Computed properties of Hf7CN6 (R-3m)

The starting structure is that of HfN (Fm-3m), with 1/7 of the N replaced by C in one ordered arrangement.

VASP relaxed the cell in r2SCAN, with PBE PAW potentials (C, N, Hf_pv), a 520 eV cutoff, Gaussian smearing of 0.1 eV. A copy was also relaxed with the machine-learned potential PET-OMat-S.

Computing times, on virtual CPUs of a shared Intel Xeon server
Method | k-points | One run
r2SCAN (VASP) | 10×10×10 | 6.2 min on 16 CPUs
SCAN (VASP) | 10×10×10 | 6.7 min on 12 CPUs
PET-OMat-S | n/a | under 1 s on 1 CPU
One run is the wall time to compute the 14-atom cell from scratch, at fixed geometry with those k-points, plus any analysis of its bands, orbitals and charges, which differs between methods.

The formation energy's elemental references include diamond-cubic C. The density of states is a broadened average over interpolated bands, and can be 20% or more from the value at the Fermi level itself.

Method | Formation energy (eV/atom) | Volume per atom (Å³) | Bulk modulus (GPa) | Density of states within 0.4 eV of E_F (states/eV per atom)
r2SCAN | −1.893 | 11.62 | n/a | 0.28
PET-OMat-S | −1.710 | 11.79 | 251 | n/a

It has no band gap in r2SCAN, and the states at the Fermi level are mainly Hf d.

At 0 K, PET-OMat-S finds no imaginary vibration in a supercell of 56 atoms.

data_Hf7CN6
_symmetry_space_group_name_H-M 'R-3m'
_symmetry_Int_Tables_number 166
_cell_length_a 3.203
_cell_length_b 3.203
_cell_length_c 54.922
_cell_angle_alpha 90
_cell_angle_beta 90
_cell_angle_gamma 120
loop_
_atom_site_label
_atom_site_fract_x
_atom_site_fract_y
_atom_site_fract_z
C1 0 0 0.5
N1 0 0 0.3569
N2 0 0 0.0711
N3 0 0 0.2154
Hf1 0 0 0
Hf2 0 0 0.2859
Hf3 0 0 0.4279
Hf4 0 0 0.143